Relaxed structures: Co5Ni

In Co5Ni, every Co atom was replaced by Ru or Ir. Each began in the structure of Co5Ni, and the atoms and the lattice relaxed within its symmetry.

Co5Ni (Cmmm), spin-polarized, relaxed in PBEsol (VASP):
{"group": "Cmmm", "cell": {"a": 3.467, "b": 10.329, "c": 3.471}, "sites": [["Co", "2a", 0, 0, 0], ["Co", "4i", 0, 0.3334, 0], ["Co", "4j", 0, 0.1671, 0.5], ["Ni", "2c", 0, 0.5, 0.5]]}

Ir5Ni (Cmmm), relaxed in PBEsol (VASP):
{"group": "Cmmm", "cell": {"a": 3.796, "b": 11.383, "c": 3.773}, "sites": [["Ir", "2a", 0, 0, 0], ["Ir", "4i", 0, 0.336, 0], ["Ir", "4j", 0, 0.1693, 0.5], ["Ni", "2c", 0, 0.5, 0.5]]}

Ir5Ni (Cmmm), held on the lattice of Co5Ni, relaxed in PBEsol (VASP):
{"group": "Cmmm", "cell": {"a": 3.467, "b": 10.33, "c": 3.471}, "sites": [["Ir", "2a", 0, 0, 0], ["Ir", "4i", 0, 0.3371, 0], ["Ir", "4j", 0, 0.1663, 0.5], ["Ni", "2c", 0, 0.5, 0.5]]}
